Computed properties of Sr6LiMgIn4 (C2/m)

This crystal was modelled from Sr3MgIn2 (Cmmm) by replacing 50% of the Mg by Li in an ordered pattern.

How was it computed?
Our DFT code relaxed the cell in r2SCAN, with our DFT code's soft PAW datasets, plane waves to 500 eV, Gaussian smearing of 0.1 eV. A copy was also relaxed with the hybrid HSE06 (our DFT code) and PBEsol (our DFT code).

Computing times, on virtual CPUs of a shared AMD EPYC server
Method | k-points | One run
r2SCAN (our DFT code) | 7×7×6 | 1.9 min on 2 CPUs
PBEsol (our DFT code) | 7×7×6 | 89 s on 2 CPUs
MVS (VASP) | 7×7×6 | not given
r2SCAN+D3(BJ) (our DFT code) | 7×7×6 | 65 s on 2 CPUs
HSE06 (our DFT code) | 7×7×6 | 80 s on 16 CPUs
HSE03 (our DFT code) | 7×7×6 | 1.7 min on 16 CPUs
One run is the wall time to compute the 12-atom cell from scratch, at fixed geometry with those k-points, plus any analysis of its bands, orbitals and charges, which differs between methods.

r2SCAN: This metal's shear constants change too much with the k-mesh or smearing to give. HSE06 tends to make a metal's bands too wide and its moments too large, so a GGA is often nearer to measurement. The density of states is a broadened average over interpolated bands, and can be 20% or more from the value at the Fermi level itself.

What does the calculation predict?
Property | r2SCAN | HSE06 | PBEsol
Formation energy (eV/atom) | −0.388 | −0.325 | −0.330
Volume per atom (Å³) | 34.35 | 34.72 | 32.83
Bulk modulus (GPa) | 26 | n/a | 26
Density of states within 0.4 eV of E_F (states/eV per atom) | 0.67 | 0.60 | 0.71
Shear modulus (GPa) | n/a | n/a | 17

It has no band gap in r2SCAN. It has none in HSE06 or HSE03 either.

What is known of its stability?
At 0 K, the machine-learned potential MACE-MPA-0 finds a vibration that is very soft or unstable.

Where are the atoms?
The crystal is monoclinic (C2/m). Its primitive cell in extended XYZ format, in Å:
12
Lattice="5.7731 0.0004 4.1035 -5.7731 -0.0004 4.1035 2.8859 -8.7009 0" pbc="T T T"
Li 2.887 0 2.052
Mg -2.887 0 2.052
Sr 0 0 0
Sr 0 0 4.104
Sr -2.89 -2.999 4.106
Sr 2.883 -2.999 4.101
Sr 0.003 -5.702 4.106
Sr 5.776 -5.702 4.101
In 2.888 -5.911 2.052
In 2.899 -5.908 6.155
In -0.002 -2.79 6.155
In -0.013 -2.793 2.052